Computed properties of BaNi3 (R-3m)

The starting structure is a calculated one from the Alexandria database (agm002348436).

Method
r2SCAN: meta-GGA DFT (VASP), gave the structure
HSE06: hybrid DFT (VASP), at the r2SCAN geometry
PBEsol: plane-wave DFT (VASP), relaxed for itself
MACE-MPA-0: machine-learned potential, relaxed for itself

Computing times, on virtual CPUs of a shared AMD EPYC server
Method | k-points | One run
r2SCAN (VASP) | 10×10×10 | not given
r2SCAN (GPAW) | 10×10×10 | 5.4 min on 8 CPUs
PBEsol (VASP) | 10×10×10 | not given
TPSS (VASP) | 10×10×10 | not given
TM (VASP) | 10×10×10 | not given
HSE06 (VASP) | 8×8×8 | not given
MACE-MPA-0 | n/a | under 1 s on 1 CPU
One run is the wall time to compute the 4-atom cell from scratch, at fixed geometry with those k-points, plus any analysis of its bands, orbitals and charges, which differs between methods. HSE06 (VASP) takes its exact exchange from every second k-point along each axis.

The properties listed below are for a state with no moment on Ni. The Fermi velocity is from interpolated bands, which at times puts it 10 to 20% too low. HSE06 tends to make a metal's bands too wide and its moments too large, so a GGA is often nearer to measurement. The density of states is a broadened average over interpolated bands, and can be 20% or more from the value at the Fermi level itself.

Properties
Property | r2SCAN | HSE06 | PBEsol | MACE-MPA-0
Formation energy (eV/atom) | 0.012 | n/a | −0.010 | −0.002
Volume per atom (Å³) | 19.19 | n/a | 18.66 | 20.10
Bulk modulus (GPa) | n/a | n/a | n/a | 68
Density of states at E_F (states/eV per atom) | 0.82 | 0.39 | 0.92 | n/a
Highest phonon at Γ (cm⁻¹) | n/a | n/a | 272 | 229
Mean Fermi velocity (10⁵ m/s) | 3.1 | 7.3 | 2.7 | n/a

It has no band gap in r2SCAN, and the states at the Fermi level are mainly Ni d. It has none in HSE06 either.

Stability
At 0 K, PBEsol finds no imaginary vibration at the zone centre.

Structure
data_BaNi3
_symmetry_space_group_name_H-M 'R-3m'
_symmetry_Int_Tables_number 166
_cell_length_a 4.086
_cell_length_b 4.086
_cell_length_c 15.926
_cell_angle_alpha 90
_cell_angle_beta 90
_cell_angle_gamma 120
loop_
_atom_site_label
_atom_site_fract_x
_atom_site_fract_y
_atom_site_fract_z
Ni1 0 0 0.5
Ni2 0 0 0.1805
Ba1 0 0 0